Relaxed structures: Cd4Mg2S3Se3

The amount of Ag in Cd4Mg2S3Se3 was varied, by putting it in place of one Cd atom (next to 3 S and 3 Se) in cells of 36 and 12 atoms. In each cell the atoms and the lattice relaxed.

Cd4Mg2S3Se3 (P-3m1), relaxed in PBE+D3(BJ) (GPAW):
{"group": "P-3m1", "cell": {"a": 3.842, "c": 19.011}, "sites": [["Cd", "2c", 0, 0, 0.2667], ["Cd", "2d", "1/3", "2/3", 0.089], ["Mg", "2d", "1/3", "2/3", 0.5758], ["S", "1b", 0, 0, 0.5], ["S", "2d", "1/3", "2/3", 0.3497], ["Se", "1a", 0, 0, 0], ["Se", "2d", "1/3", "2/3", 0.8221]]}

Ag substituting for Cd (next to 3 S and 3 Se) in Cd4Mg2S3Se3 (P-3m1), 8.33% Ag, relaxed in r2SCAN (VASP):
{"group": "P31m", "cell": {"a": 6.691, "c": 19.208}, "sites": [["Ag", "1a", 0, 0, 0.2661], ["Cd", "1a", 0, 0, 0.7328], ["Cd", "2b", "1/3", "2/3", 0.2693], ["Cd", "2b", "1/3", "2/3", 0.7327], ["Cd", "3c", 0, 0.3357, 0.0901], ["Cd", "3c", 0, 0.6675, 0.9107], ["Mg", "3c", 0, 0.334, 0.5744], ["Mg", "3c", 0, 0.6675, 0.4223], ["S", "1a", 0, 0, 0.5], ["S", "2b", "1/3", "2/3", 0.5009], ["S", "3c", 0, 0.3377, 0.3498], ["S", "3c", 0, 0.6669, 0.6513], ["Se", "1a", 0, 0, 0.0023], ["Se", "2b", "1/3", "2/3", 0.9988], ["Se", "3c", 0, 0.3329, 0.8227], ["Se", "3c", 0, 0.665, 0.1772]]}

Ag substituting for Cd (next to 3 S and 3 Se) in Cd4Mg2S3Se3 (P-3m1), 8.33% Ag, relaxed in PBE (VASP):
{"group": "P31m", "cell": {"a": 6.736, "c": 19.37}, "sites": [["Ag", "1a", 0, 0, 0.2672], ["Cd", "1a", 0, 0, 0.7318], ["Cd", "2b", "1/3", "2/3", 0.2702], ["Cd", "2b", "1/3", "2/3", 0.7317], ["Cd", "3c", 0, 0.3363, 0.0906], ["Cd", "3c", 0, 0.6679, 0.9104], ["Mg", "3c", 0, 0.334, 0.5739], ["Mg", "3c", 0, 0.6672, 0.4225], ["S", "1a", 0, 0, 0.5], ["S", "2b", "1/3", "2/3", 0.501], ["S", "3c", 0, 0.3376, 0.3506], ["S", "3c", 0, 0.6667, 0.6505], ["Se", "1a", 0, 0, 0.0037], ["Se", "2b", "1/3", "2/3", 0.998], ["Se", "3c", 0, 0.3324, 0.8221], ["Se", "3c", 0, 0.6648, 0.1779]]}

Ag substituting for Cd (next to 3 S and 3 Se) in Cd4Mg2S3Se3 (P-3m1), 25% Ag, relaxed in r2SCAN (VASP):
12
Lattice="1.927 -3.3376 0 1.927 3.3376 0 0 0 19.0922" pbc="T T T"
Se 0 0 0.04
Cd 1.927 1.113 1.764
Se 1.927 -1.113 3.447
Ag 0 0 5.119
S 1.927 1.113 6.638
Mg 1.927 -1.113 7.991
S 0 0 9.54
Mg 1.927 1.113 10.924
S 1.927 -1.113 12.436
Cd 0 0 13.978
Se 1.927 1.113 15.73
Cd 1.927 -1.113 17.402

Ag substituting for Cd (next to 3 S and 3 Se) in Cd4Mg2S3Se3 (P-3m1), 25% Ag, relaxed in PBE (VASP):
12
Lattice="1.9399 -3.3599 0 1.9399 3.3599 0 0 0 19.2399" pbc="T T T"
Se 0 0 0.043
Cd 1.94 1.12 1.791
Se 1.94 -1.12 3.497
Ag 0 0 5.178
S 1.94 1.12 6.697
Mg 1.94 -1.12 8.049
S 0 0 9.612
Mg 1.94 1.12 10.994
S 1.94 -1.12 12.517
Cd 0 0 14.066
Se 1.94 1.12 15.842
Cd 1.94 -1.12 17.534

Ag substituting for Cd (next to 3 S and 3 Se) in Cd4Mg2S3Se3 (P-3m1), 25% Ag, relaxed in PBE+D3(BJ) (GPAW):
12
Lattice="1.9101 -3.3084 0 1.9101 3.3084 0 0 0 18.9243" pbc="T T T"
Se 0 0 0.041
Cd 1.91 1.103 1.759
Se 1.91 -1.103 3.434
Ag 0 0 5.088
S 1.91 1.103 6.583
Mg 1.91 -1.103 7.923
S 0 0 9.448
Mg 1.91 1.103 10.821
S 1.91 -1.103 12.311
Cd 0 0 13.842
Se 1.91 1.103 15.581
Cd 1.91 -1.103 17.252
